Relaxed structures from a DFT study of interstitial V in Si (Fd-3m)

They can include metastable forms, forms that only their symmetry keeps from distorting, and reference structures, such as a clean host or a free molecule. Many lattices were held, and may come from another functional.

A supercell with the defect (64 Si and 1 V atoms, charge +2, net moment 3 μB), relaxed in r2SCAN:
65
Lattice="0 0 10.8796 0 -10.8796 0 10.8796 0 0" pbc="T T T"
Si 0.742 -10.262 0.743
Si 6.118 -10.213 0.694
Si 3.401 -7.466 0.694
Si 8.777 -7.418 0.743
Si 0.693 -4.759 0.694
Si 6.107 -4.747 0.671
Si 3.413 -2.053 0.671
Si 8.826 -2.041 0.694
Si 4.76 -8.84 2.038
Si 2.048 -6.112 2.049
Si 4.76 -3.4 2.047
Si 10.199 -3.4 2.038
Si 7.471 -0.688 2.049
Si 10.199 -8.84 2.072
Si 7.43 -6.07 2.09
Si 2.089 -0.73 2.09
Si 3.413 -10.19 3.413
Si 8.826 -10.213 3.402
Si 0.693 -7.467 3.402
Si 6.107 -7.49 3.413
Si 3.403 -4.757 3.404
Si 8.849 -4.747 3.413
Si 0.67 -2.053 3.413
Si 6.116 -2.043 3.404
Si 2.037 -8.84 4.761
Si 7.483 -8.84 4.761
Si 4.76 -6.114 4.761
Si 10.199 -6.123 4.761
Si 2.046 -3.4 4.761
Si 7.473 -3.4 4.76
Si 4.76 -0.687 4.76
Si 10.199 -0.677 4.761
Si 0.693 -10.213 6.119
Si 6.107 -10.19 6.108
Si 3.413 -7.49 6.108
Si 8.826 -7.467 6.119
Si 6.116 -4.757 6.117
Si 0.67 -4.747 6.108
Si 8.849 -2.053 6.108
Si 3.403 -2.043 6.117
Si 10.199 -8.84 7.449
Si 2.089 -6.07 7.431
Si 7.43 -0.73 7.431
Si 4.76 -8.84 7.483
Si 7.471 -6.112 7.472
Si 4.76 -3.4 7.474
Si 10.199 -3.4 7.483
Si 2.048 -0.688 7.472
Si 8.777 -10.262 8.778
Si 3.401 -10.213 8.827
Si 6.118 -7.467 8.827
Si 0.742 -7.418 8.778
Si 8.826 -4.759 8.827
Si 0.693 -2.041 8.827
Si 3.413 -4.747 8.85
Si 6.107 -2.053 8.85
Si 2.071 -8.84 10.2
Si 7.448 -8.84 10.2
V 10.199 -8.84 10.2
Si 4.76 -6.123 10.2
Si 10.2 -6.088 10.2
Si 2.037 -3.4 10.2
Si 7.483 -3.4 10.2
Si 4.76 -0.677 10.2
Si 10.199 -0.712 10.2

A supercell with the defect (216 Si and 1 V atoms, charge +2, net moment 3 μB), relaxed in r2SCAN:
217
Lattice="0 0 16.3194 0 -16.3194 0 16.3194 0 0" pbc="T T T"
Si 0.743 -15.702 0.743
Si 11.553 -15.653 0.696
Si 6.124 -15.64 0.68
Si 3.406 -12.905 0.695
Si 8.835 -12.919 0.68
Si 14.215 -12.855 0.745
Si 0.694 -10.193 0.696
Si 6.121 -10.198 0.683
Si 11.541 -10.181 0.669
Si 3.402 -7.478 0.683
Si 8.836 -7.476 0.679
Si 14.279 -7.475 0.68
Si 0.681 -4.764 0.68
Si 6.123 -4.763 0.678
Si 11.558 -4.761 0.683
Si 3.418 -2.058 0.667
Si 8.838 -2.042 0.683
Si 14.265 -2.046 0.695
Si 4.767 -14.281 2.04
Si 10.192 -14.277 2.041
Si 7.479 -11.557 2.042
Si 4.762 -8.836 2.041
Si 10.19 -8.83 2.047
Si 15.637 -8.831 2.041
Si 2.041 -6.119 2.042
Si 7.479 -6.119 2.043
Si 12.917 -6.119 2.042
Si 4.768 -3.408 2.046
Si 10.196 -3.402 2.041
Si 15.641 -3.407 2.04
Si 7.48 -0.681 2.042
Si 15.64 -14.279 2.074
Si 2.05 -11.549 2.051
Si 12.865 -11.505 2.095
Si 2.094 -0.734 2.092
Si 12.909 -0.69 2.051
Si 14.264 -15.653 3.406
Si 3.417 -15.628 3.417
Si 8.838 -15.643 3.402
Si 0.694 -12.904 3.406
Si 6.121 -12.916 3.402
Si 11.541 -12.931 3.419
Si 3.409 -10.191 3.409
Si 8.836 -10.197 3.402
Si 14.291 -10.181 3.419
Si 0.683 -7.478 3.402
Si 6.121 -7.478 3.401
Si 11.557 -7.476 3.402
Si 3.402 -4.763 3.401
Si 8.838 -4.761 3.401
Si 14.276 -4.761 3.402
Si 0.668 -2.057 3.417
Si 6.123 -2.042 3.401
Si 11.551 -2.049 3.409
Si 2.039 -14.28 4.767
Si 7.479 -14.279 4.76
Si 12.919 -14.277 4.768
Si 4.762 -11.558 4.763
Si 10.19 -11.552 4.77
Si 15.637 -11.559 4.768
Si 2.04 -8.836 4.763
Si 7.478 -8.837 4.763
Si 12.912 -8.83 4.769
Si 4.761 -6.12 4.762
Si 10.197 -6.118 4.763
Si 15.639 -6.119 4.76
Si 2.046 -3.407 4.768
Si 7.48 -3.401 4.762
Si 12.918 -3.402 4.763
Si 4.767 -0.685 4.768
Si 10.196 -0.68 4.763
Si 15.64 -0.679 4.767
Si 0.68 -15.64 6.123
Si 6.123 -15.639 6.122
Si 11.558 -15.643 6.122
Si 3.402 -12.917 6.121
Si 8.836 -12.921 6.123
Si 14.279 -12.919 6.124
Si 0.683 -10.198 6.122
Si 6.121 -10.198 6.121
Si 11.557 -10.197 6.124
Si 3.402 -7.479 6.121
Si 8.839 -7.479 6.121
Si 14.281 -7.476 6.123
Si 0.68 -4.763 6.122
Si 6.121 -4.761 6.12
Si 11.558 -4.761 6.121
Si 3.402 -2.042 6.122
Si 8.839 -2.042 6.121
Si 14.277 -2.042 6.121
Si 4.76 -14.279 7.479
Si 10.199 -14.279 7.48
Si 15.639 -14.279 7.48
Si 2.041 -11.558 7.48
Si 7.479 -11.557 7.48
Si 12.917 -11.557 7.481
Si 4.761 -8.838 7.479
Si 10.197 -8.837 7.482
Si 15.639 -8.839 7.481
Si 2.042 -6.12 7.48
Si 7.479 -6.119 7.48
Si 12.917 -6.119 7.48
Si 4.762 -3.402 7.48
Si 10.198 -3.401 7.48
Si 15.639 -3.4 7.479
Si 2.042 -0.681 7.479
Si 7.48 -0.682 7.48
Si 12.918 -0.681 7.48
Si 3.403 -15.644 8.837
Si 8.838 -15.639 8.837
Si 14.28 -15.64 8.835
Si 0.681 -12.92 8.836
Si 6.123 -12.921 8.837
Si 11.558 -12.916 8.838
Si 3.402 -10.199 8.837
Si 8.838 -10.198 8.839
Si 14.276 -10.198 8.838
Si 0.68 -7.477 8.837
Si 6.121 -7.48 8.839
Si 11.558 -7.478 8.839
Si 3.402 -4.762 8.837
Si 8.84 -4.761 8.839
Si 14.281 -4.763 8.836
Si 0.684 -2.043 8.837
Si 6.122 -2.042 8.837
Si 11.559 -2.042 8.837
Si 2.041 -14.279 10.192
Si 7.48 -14.279 10.2
Si 12.92 -14.281 10.193
Si 4.768 -11.554 10.192
Si 10.196 -11.558 10.197
Si 15.641 -11.56 10.193
Si 2.046 -8.832 10.192
Si 7.48 -8.838 10.199
Si 12.918 -8.836 10.197
Si 4.762 -6.119 10.198
Si 10.198 -6.12 10.199
Si 15.639 -6.12 10.2
Si 2.041 -3.403 10.196
Si 7.479 -3.402 10.198
Si 12.914 -3.408 10.192
Si 4.764 -0.681 10.196
Si 10.192 -0.685 10.192
Si 15.639 -0.68 10.192
Si 11.543 -15.628 11.543
Si 3.418 -12.933 11.541
Si 0.668 -10.183 11.543
Si 3.41 -2.05 11.549
Si 14.293 -2.058 11.541
Si 0.696 -15.655 11.552
Si 6.123 -15.644 11.557
Si 8.838 -12.917 11.557
Si 14.265 -12.905 11.554
Si 6.123 -10.199 11.558
Si 11.551 -10.191 11.551
Si 3.402 -7.477 11.558
Si 8.839 -7.479 11.558
Si 14.277 -7.478 11.557
Si 0.684 -4.763 11.557
Si 6.122 -4.762 11.557
Si 11.559 -4.763 11.558
Si 8.838 -2.042 11.558
Si 4.768 -14.279 12.919
Si 10.193 -14.28 12.92
Si 15.64 -14.28 12.885
Si 7.48 -11.558 12.918
Si 2.094 -11.507 12.866
Si 12.909 -11.549 12.91
Si 4.767 -8.832 12.914
Si 10.196 -8.836 12.919
Si 15.64 -8.832 12.92
Si 2.042 -6.12 12.918
Si 7.48 -6.12 12.918
Si 12.918 -6.119 12.918
Si 4.764 -3.403 12.918
Si 10.192 -3.407 12.914
Si 15.639 -3.408 12.919
Si 2.052 -0.692 12.908
Si 7.481 -0.681 12.918
Si 12.868 -0.733 12.866
Si 14.217 -15.702 14.217
Si 0.743 -12.857 14.217
Si 3.407 -15.655 14.264
Si 8.836 -15.64 14.279
Si 6.124 -12.92 14.279
Si 11.553 -12.904 14.266
Si 3.417 -10.183 14.291
Si 8.838 -10.198 14.276
Si 14.264 -10.193 14.265
Si 0.68 -7.476 14.279
Si 6.123 -7.477 14.28
Si 11.558 -7.478 14.276
Si 3.403 -4.763 14.275
Si 8.838 -4.763 14.28
Si 14.28 -4.764 14.279
Si 11.543 -2.057 14.291
Si 0.696 -2.047 14.264
Si 6.123 -2.043 14.275
Si 2.075 -14.28 15.639
Si 7.48 -14.279 15.64
Si 12.886 -14.279 15.64
V 15.638 -14.278 15.641
Si 4.767 -11.56 15.638
Si 10.192 -11.558 15.642
Si 15.64 -11.525 15.64
Si 2.039 -8.832 15.639
Si 7.479 -8.839 15.64
Si 12.919 -8.831 15.642
Si 4.76 -6.12 15.64
Si 10.199 -6.119 15.64
Si 15.639 -6.119 15.64
Si 2.041 -3.408 15.64
Si 7.48 -3.4 15.64
Si 12.92 -3.407 15.638
Si 4.768 -0.68 15.64
Si 10.193 -0.679 15.639
Si 15.64 -0.715 15.639

A supercell with the defect (64 Si and 1 V atoms, charge +2, net moment 3 μB), relaxed in HSE06 with r2SCAN's correction to the forces for the k-mesh:
65
Lattice="0 0 10.8634 0 -10.8634 0 10.8634 0 0" pbc="T T T"
Si 0.749 -10.253 0.745
Si 6.11 -10.199 0.692
Si 3.398 -7.456 0.692
Si 8.759 -7.4 0.747
Si 0.694 -4.752 0.692
Si 6.098 -4.74 0.668
Si 3.409 -2.051 0.669
Si 8.815 -2.039 0.692
Si 4.752 -8.825 2.035
Si 2.044 -6.102 2.046
Si 4.752 -3.393 2.044
Si 10.184 -3.393 2.035
Si 7.46 -0.686 2.046
Si 10.183 -8.824 2.071
Si 7.412 -6.053 2.094
Si 2.09 -0.731 2.094
Si 3.41 -10.175 3.408
Si 8.814 -10.199 3.396
Si 0.694 -7.456 3.396
Si 6.098 -7.48 3.408
Si 3.4 -4.75 3.397
Si 8.838 -4.74 3.408
Si 0.67 -2.051 3.408
Si 6.109 -2.041 3.397
Si 2.033 -8.825 4.755
Si 7.471 -8.825 4.754
Si 4.752 -6.103 4.754
Si 10.184 -6.113 4.754
Si 2.042 -3.394 4.754
Si 7.462 -3.393 4.754
Si 4.752 -0.684 4.754
Si 10.184 -0.674 4.755
Si 0.694 -10.199 6.108
Si 6.098 -10.175 6.096
Si 3.409 -7.479 6.097
Si 8.815 -7.456 6.108
Si 6.109 -4.75 6.107
Si 0.67 -4.739 6.096
Si 8.838 -2.051 6.097
Si 3.4 -2.041 6.106
Si 10.185 -8.826 7.437
Si 2.09 -6.054 7.416
Si 7.413 -0.731 7.416
Si 4.752 -8.825 7.473
Si 7.46 -6.102 7.462
Si 4.752 -3.393 7.464
Si 10.184 -3.393 7.473
Si 2.044 -0.686 7.462
Si 8.762 -10.253 8.758
Si 3.398 -10.199 8.812
Si 6.11 -7.456 8.812
Si 0.748 -7.403 8.758
Si 8.814 -4.752 8.812
Si 3.41 -4.739 8.836
Si 6.098 -2.052 8.836
Si 0.694 -2.039 8.812
Si 2.069 -8.826 10.185
Si 7.435 -8.825 10.186
V 10.185 -8.826 10.185
Si 4.752 -6.113 10.186
Si 10.183 -6.076 10.187
Si 2.033 -3.393 10.186
Si 7.471 -3.393 10.186
Si 4.751 -0.674 10.186
Si 10.185 -0.71 10.185

A supercell with the defect (64 Si and 1 V atoms, charge +2, net moment 3 μB), relaxed in PBEsol with r2SCAN's correction to the forces for the k-mesh:
65
Lattice="0 0 10.8716 0 -10.8716 0 10.8716 0 0" pbc="T T T"
Si 0.739 -10.25 0.739
Si 6.12 -10.205 0.69
Si 3.396 -7.462 0.692
Si 8.778 -7.418 0.735
Si 0.693 -4.761 0.691
Si 6.104 -4.745 0.666
Si 3.412 -2.053 0.665
Si 8.822 -2.036 0.692
Si 4.756 -8.833 2.033
Si 2.047 -6.104 2.049
Si 4.757 -3.397 2.046
Si 10.192 -3.397 2.033
Si 7.464 -0.687 2.049
Si 10.193 -8.833 2.059
Si 7.426 -6.067 2.087
Si 2.089 -0.73 2.087
Si 3.411 -10.179 3.409
Si 8.823 -10.204 3.393
Si 0.693 -7.463 3.393
Si 6.104 -7.488 3.409
Si 3.402 -4.753 3.401
Si 8.847 -4.745 3.409
Si 0.667 -2.051 3.409
Si 6.112 -2.042 3.401
Si 2.031 -8.832 4.757
Si 7.481 -8.832 4.757
Si 4.757 -6.108 4.757
Si 10.192 -6.121 4.757
Si 2.045 -3.395 4.758
Si 7.467 -3.397 4.757
Si 4.755 -0.685 4.758
Si 10.192 -0.671 4.757
Si 0.69 -10.202 6.119
Si 6.104 -10.179 6.103
Si 3.412 -7.489 6.101
Si 8.822 -7.462 6.118
Si 6.112 -4.753 6.111
Si 0.668 -4.745 6.103
Si 8.848 -2.053 6.101
Si 3.4 -2.04 6.113
Si 2.089 -6.066 7.424
Si 7.426 -0.729 7.424
Si 4.756 -8.832 7.483
Si 10.188 -8.829 7.456
Si 7.464 -6.105 7.466
Si 4.755 -3.395 7.468
Si 10.192 -3.396 7.483
Si 2.044 -0.685 7.469
Si 8.775 -10.25 8.775
Si 3.394 -10.202 8.823
Si 6.12 -7.463 8.821
Si 0.738 -7.415 8.775
Si 8.823 -4.761 8.821
Si 3.411 -4.745 8.846
Si 6.104 -2.051 8.846
Si 0.69 -2.034 8.823
Si 2.058 -8.828 10.197
Si 7.454 -8.833 10.192
V 10.194 -8.834 10.191
Si 4.756 -6.121 10.193
Si 10.193 -6.094 10.192
Si 2.031 -3.396 10.193
Si 7.481 -3.397 10.193
Si 4.756 -0.671 10.193
Si 10.188 -0.698 10.197
